Computed properties of SrYPt2Ga2 (P-3m1)

The starting structure is a calculated one from the Alexandria database (agm004752019).

The geometry is from r2SCAN (500 eV cutoff) under symmetry constraints. Values from the hybrid HSE06 follow a separate relaxation.

Computing times, on virtual CPUs of a shared AMD EPYC server
Method | k-points | One run
r2SCAN | 10×10×5 | 48 s on 1 CPU
r2SCAN+SOC | 10×10×5 | 1.7 min on 1 CPU
HSE06 | 8×8×4 | 56 s on 4 CPUs
One run is the wall time to compute the 6-atom cell from scratch, at fixed geometry with those k-points, plus any analysis of its bands, orbitals and charges, which differs between methods.

The plasma energy is the unscreened one, from the bands' slopes on the Fermi surface, which was sampled on a fine grid of its own, and not on the k-mesh. It is not the plasmon's energy, which is shifted by transitions between bands. Among metals that have been measured, Drude fits to optical data mostly come within 10% of such values for simple and noble metals. They are up to about 40% lower for transition metals and their compounds, and lower still for strongly correlated ones. The mean over directions is a root mean square, and can be far from the value in any one direction: here the values in the basal plane and along c differ by a factor of up to 2.1. Spin-orbit coupling can matter with Pt: in tests on metals with 5d elements, it lowered the plasma energy by 5% typically and 17% at most. The product ρλ of resistivity and mean free path follows from the Fermi surface alone, which was sampled on a fine grid of its own, and not on the k-mesh. It assumes one mean free path λ for all electrons, and gives neither ρ nor λ by itself. The smaller it is, the less resistivity a thin film's or wire's surfaces add. As a guide to real films it is rough: among metals that have been measured, fits to resistivity against thickness match it for some, and are larger for most, at times tenfold. The mean over directions is a harmonic one, and can be far from the value in any one direction: here the values in the basal plane and along c differ by a factor of up to 2.9. Spin-orbit coupling can matter with Pt: in tests on W and Pt, it raised ρλ by 10 to 25%. HSE06 tends to make a metal's bands too wide and its moments too large, so a GGA is often nearer to measurement.

The crystal is trigonal (P-3m1). Its primitive cell in fractional coordinates:
a, b, c = 4.4, 4.4, 7.877 Å; α, β, γ = 90°, 90°, 120°
Ga 0.3333 0.6667 0.7184
Ga 0.6667 0.3333 0.2816
Sr 0 0 0
Y 0 0 0.5
Pt 0.3333 0.6667 0.2918
Pt 0.6667 0.3333 0.7082

At 0 K, PBEsol in a DFT program finds an imaginary vibration in a supercell of 192 atoms, which may only come from too few k-points, though HSE06 finds no imaginary vibration at the zone centre.

Property | r2SCAN | HSE06
Formation energy (eV/atom) | −1.053 | −1.057
Volume per atom (Å³) | 22.01 | 22.04
Drude plasma energy (mean over directions), in eV | 5.19 | n/a
Resistivity times mean free path, ρλ (mean over directions), in 10⁻¹⁶ Ω m² | 12.6 | n/a

It has no band gap in r2SCAN. It has none in HSE06 either.